Relaxed structures: Na3OCl

One point defect at a time was put into Na3OCl: O vacancy; Na vacancy; Li interstitial. The perfect cell has 35 atoms. Its lattice was held, and the atoms relaxed.

A neutral O vacancy in Na3OCl (Pm-3m), 35-atom cell, relaxed in LDA (VASP):
{"group": "R-3", "cell": {"a": 16.411, "c": 7.597}, "sites": [["Cl", "3b", 0, 0, 0.5], ["Cl", "18f", 0.0483, 0.8068, 0.1688], ["Na", "9d", 0, 0.5, 0.5], ["Na", "18f", 0.0231, 0.403, 0.8349], ["Na", "18f", 0.0239, 0.9025, 0.8279], ["Na", "18f", 0.0725, 0.2166, 0.4991], ["O", "18f", 0.048, 0.8091, 0.6655]]}

A neutral Na vacancy in Na3OCl (Pm-3m), 35-atom cell, spin-polarized, relaxed in LDA (VASP):
34
Lattice="4.3861 -4.3861 -4.3861 -4.3861 0 -8.7722 0 8.7722 -4.3861" pbc="T T T"
Na 0.351 4.429 -15.384
Na -2.129 4.258 -13.414
Na -0.045 -2.218 -13.17
O -0.052 -0.012 -13.153
Na 0 2.193 -13.158
O 0.052 4.398 -13.164
Na 2.223 4.32 -12.746
Cl -2.198 2.268 -11.091
Cl 2.16 2.152 -10.975
Na -4.15 4.385 -10.969
Na -0.236 4.387 -10.962
Na -0.351 -0.043 -10.933
Cl -2.188 6.504 -10.84
Na 0.045 -2.168 -8.761
O 0.052 0.022 -8.752
Na -0.437 2.148 -8.794
Na 2.161 4.113 -8.824
O -0.057 4.339 -8.773
O 4.334 4.364 -8.793
Na 0.139 6.557 -8.798
Na 2.225 0.274 -8.721
Na -2.257 4.514 -8.517
Cl 2.2 6.46 -6.652
Cl 2.193 -2.193 -6.579
Na -0.437 0.001 -6.597
Cl 2.226 2.234 -6.57
Na 0 4.386 -6.579
Cl -2.2 2.312 -6.507
Na 2.163 0.066 -4.798
O 0 0 -4.386
Na -0.139 2.215 -4.361
O 0.057 4.433 -4.386
Na 0.437 6.624 -4.365
Na 0.437 -0.001 -2.175

A neutral Li interstitial in Na3OCl (Pm-3m), 35-atom cell, relaxed in LDA (VASP):
36
Lattice="4.3861 -4.3861 -4.3861 -4.3861 0 -8.7722 0 8.7722 -4.3861" pbc="T T T"
Na -0.021 3.93 -15.375
Na 0.122 -2.198 -13.715
Na 0 2.193 -13.158
Na -2.21 4.517 -13.15
O -0.001 4.483 -13.244
O -0.025 -4.306 -13.117
O 0.001 -0.097 -13.073
Li 0 -2.193 -10.965
Cl 2.173 2.208 -11.012
Cl -2.079 2.261 -11.027
Na 0.102 4.207 -10.976
Na 0.021 0.456 -10.942
Cl -2.307 6.511 -10.904
Na 2.213 -0.312 -8.859
Na -0.25 6.577 -8.888
O 0.025 -0.08 -8.814
Na -2.193 0 -8.772
Na -2.176 4.255 -8.78
O 0.015 4.383 -8.782
Na 0.216 2.19 -8.664
Na 2.173 4.698 -8.686
Na -0.122 -2.188 -8.216
Cl -2.061 2.17 -6.661
Cl 2.193 -2.193 -6.579
Na 0.164 0.176 -6.564
Na 4.284 0.179 -6.569
Na 0 4.386 -6.579
Cl 2.213 2.178 -6.532
Cl 2.061 6.602 -6.497
Na -2.187 0.223 -4.533
Na -0.216 6.582 -4.495
O 0 0 -4.386
O -0.015 4.389 -4.376
Na 0.25 2.195 -4.27
Na 2.187 -0.223 -4.239
Na -0.164 -0.176 -2.208
